Relaxed structures: Mg2GeSiN4

In Mg2GeSiN4, a fraction x of the Ge atoms was replaced by Sn. Every composition used one cell of 16 atoms with 2 of these sites, and the atoms and the lattice relaxed.

Mg2GeSiN4 (Pc), relaxed in PBEsol (VASP):
{"group": "Pc", "cell": {"a": 5.085, "b": 5.387, "c": 8.275, "beta": 127.77}, "sites": [["Ge", "2a", 0.6336, 0.1776, 0.6261], ["Mg", "2a", 0.1216, 0.1693, 0.1225], ["Mg", "2a", 0.3745, 0.3381, 0.8764], ["N", "2a", 0.2455, 0.304, 0.3942], ["N", "2a", 0.5659, 0.1565, 0.154], ["N", "2a", 0.7668, 0.3653, 0.8552], ["N", "2a", 0.9693, 0.1957, 0.597], ["Si", "2a", 0.883, 0.3214, 0.3746]]}

Mg4SnGeSi2N8 (P1), relaxed in PBEsol (VASP):
16
Lattice="5.1595 -0.0028 0.0085 -0.0029 5.4932 -0.0035 -5.1486 -0.0015 6.5957" pbc="T T T"
N -0.49 4.418 0.648
Mg -0.002 0.978 0.804
Sn 2.61 4.526 0.843
N 2.103 1.017 1.003
Si 2.609 1.767 2.515
N 2.092 3.435 2.491
Mg -0.002 3.6 2.537
N -0.792 1.652 2.617
N 1.898 1.014 3.93
Ge 0.033 0.957 4.134
Mg -2.565 4.575 4.108
N -0.481 4.648 4.333
N -0.465 2.014 5.62
Mg -2.578 1.858 5.72
Si 0.068 3.708 5.739
N -3.354 3.744 5.765

Mg2SnSiN4 (Pc), relaxed in PBEsol (VASP):
{"group": "Pc", "cell": {"a": 5.247, "b": 5.604, "c": 8.452, "beta": 128.16}, "sites": [["Mg", "2a", 0.1246, 0.1771, 0.1226], ["Mg", "2a", 0.3751, 0.3448, 0.8749], ["N", "2a", 0.2196, 0.3167, 0.3773], ["N", "2a", 0.5546, 0.181, 0.1536], ["N", "2a", 0.7734, 0.3771, 0.8727], ["N", "2a", 0.9965, 0.1843, 0.5966], ["Si", "2a", 0.8835, 0.325, 0.375], ["Sn", "2a", 0.6326, 0.1729, 0.6273]]}
